Monoclinic Pb3GeSi8 from first principles

This crystal was built from Sn3GeSi8 (Cm; itself made from Si by substitution) by replacing Sn by Pb.

Structure relaxed by PBEsol in the program VASP. Relaxed separately: the machine-learned potential MACE-MPA-0.

Computing times, on virtual CPUs of a shared server
Method | k-points | One run
PBEsol (VASP) | 6×6×3 | not given
r2SCAN (GPAW) | 6×6×3 | 11 min on 6 CPUs
HSE06 (VASP) | 4×4×2 | not given
MACE-MPA-0 | n/a | under 1 s on 1 CPU
One run is the wall time to compute the 12-atom cell from scratch, at fixed geometry with those k-points, plus any analysis of its bands, orbitals and charges, which differs between methods.

The crystal is monoclinic (Cm). Its primitive cell in fractional coordinates:
a, b, c = 4.07, 7.851, 9.855 Å; α, β, γ = 105.31°, 90°, 105.02°
Si 0.9068 0.8136 0.7791
Si 0.6401 0.2802 0.7198
Si 0.2433 0.4866 0.3972
Si 0.9597 0.9195 0.3557
Si 0.3684 0.7367 0.2892
Si 0.0897 0.1794 0.2592
Si 0.7117 0.4233 0.9631
Si 0.4137 0.8275 0.9056
Ge 0.3004 0.6007 0.0354
Pb 0.0311 0.0622 0.6389
Pb 0.7583 0.5166 0.5696
Pb 0.5768 0.1536 0.0872

Method | Formation energy (eV/atom) | Volume per atom (Å³) | Bulk modulus (GPa)
PBEsol | 0.305 | 24.38 | n/a
MACE-MPA-0 | 0.277 | 25.05 | 61

It has no band gap in PBEsol.

At 0 K, MACE-MPA-0 finds no imaginary vibration in a supercell of 24 atoms. In PBEsol it is unstable against its elements.